Relaxed structures: Be2Cl3I

In Be2Cl3I, every Cl atom was replaced by F or Br. Each began in the structure of Be2Cl3I, and the atoms and the lattice relaxed within its symmetry.

Be2Cl3I (Cm), relaxed in LDA (GPAW):
{"group": "Cm", "cell": {"a": 11.397, "b": 5.304, "c": 5.288, "beta": 115.33}, "sites": [["Be", "4b", 0.4998, 0.2579, 0.9989], ["Cl", "2a", 0.0958, 0, 0.8621], ["Cl", "2a", 0.3931, 0.5, 0.1061], ["Cl", "2a", 0.3934, 0, 0.7154], ["I", "2a", 0.1391, 0.5, 0.3811]]}

Be2F3I (Cm), relaxed in rVV10 (our DFT code):
{"group": "Cm", "cell": {"a": 11.184, "b": 4.673, "c": 4.639, "beta": 110.37}, "sites": [["Be", "4b", 0.4917, 0.2655, 0.9808], ["F", "2a", 0.0419, 0, 0.8054], ["F", "2a", 0.4162, 0, 0.8062], ["F", "2a", 0.4203, 0.5, 0.107], ["I", "2a", 0.1593, 0.5, 0.3822]]}

Be2F3I (Cm), relaxed in r2SCAN+D3(BJ) (our DFT code):
{"group": "Cm", "cell": {"a": 11.416, "b": 4.615, "c": 4.644, "beta": 110.91}, "sites": [["Be", "4b", 0.0082, 0.2342, 0.0183], ["F", "2a", 0.0759, 0, 0.8903], ["F", "2a", 0.0826, 0.5, 0.1907], ["F", "2a", 0.4621, 0.5, 0.1961], ["I", "2a", 0.342, 0, 0.6237]]}

Be2F3I (Cm), relaxed in LDA (GPAW):
{"group": "Cm", "cell": {"a": 10.928, "b": 4.607, "c": 4.433, "beta": 110.86}, "sites": [["Be", "4b", 0.4924, 0.2646, 0.9811], ["F", "2a", 0.0435, 0, 0.8003], ["F", "2a", 0.4138, 0, 0.7949], ["F", "2a", 0.4192, 0.5, 0.1091], ["I", "2a", 0.1597, 0.5, 0.3961]]}

Be2Br3I (Cm), relaxed in rVV10 (our DFT code):
{"group": "Cm", "cell": {"a": 11.96, "b": 5.687, "c": 5.613, "beta": 116.77}, "sites": [["Be", "4b", 0.0013, 0.2449, 0.0033], ["Br", "2a", 0.1111, 0, 0.8854], ["Br", "2a", 0.3872, 0.5, 0.1089], ["Br", "2a", 0.3884, 0, 0.6893], ["I", "2a", 0.1318, 0.5, 0.3723]]}

Be2Br3I (Cm), relaxed in LDA (GPAW):
{"group": "Cm", "cell": {"a": 11.711, "b": 5.554, "c": 5.513, "beta": 116.92}, "sites": [["Be", "4b", 0.0014, 0.2449, 0.0035], ["Br", "2a", 0.1114, 0, 0.884], ["Br", "2a", 0.3864, 0.5, 0.1087], ["Br", "2a", 0.3873, 0, 0.688], ["I", "2a", 0.1332, 0.5, 0.3747]]}

Be2Br3I (Cm), held on the lattice of Be2Cl3I, relaxed in rVV10 (our DFT code):
{"group": "Cm", "cell": {"a": 11.589, "b": 5.417, "c": 5.421, "beta": 115.17}, "sites": [["Be", "4b", 0.4988, 0.2537, 0.9972], ["Br", "2a", 0.1144, 0.5, 0.3242], ["Br", "2a", 0.1183, 0, 0.8834], ["Br", "2a", 0.382, 0.5, 0.1185], ["I", "2a", 0.3666, 0, 0.6169]]}

Be2Br3I (Cm), held on the lattice of Be2Cl3I, relaxed in r2SCAN+D3(BJ) (our DFT code):
{"group": "Cm", "cell": {"a": 11.761, "b": 5.371, "c": 5.509, "beta": 115.28}, "sites": [["Be", "4b", 0.4987, 0.2538, 0.9967], ["Br", "2a", 0.1115, 0.5, 0.3158], ["Br", "2a", 0.1162, 0, 0.8876], ["Br", "2a", 0.3852, 0.5, 0.1166], ["I", "2a", 0.3687, 0, 0.6241]]}

Be2Br3I (Cm), held on the lattice of Be2Cl3I, relaxed in LDA (GPAW):
{"group": "Cm", "cell": {"a": 11.399, "b": 5.305, "c": 5.284, "beta": 115.32}, "sites": [["Be", "4b", 0.0012, 0.2462, 0.0027], ["Br", "2a", 0.1181, 0, 0.8794], ["Br", "2a", 0.3815, 0.5, 0.1181], ["Br", "2a", 0.3843, 0, 0.6721], ["I", "2a", 0.1348, 0.5, 0.3876]]}
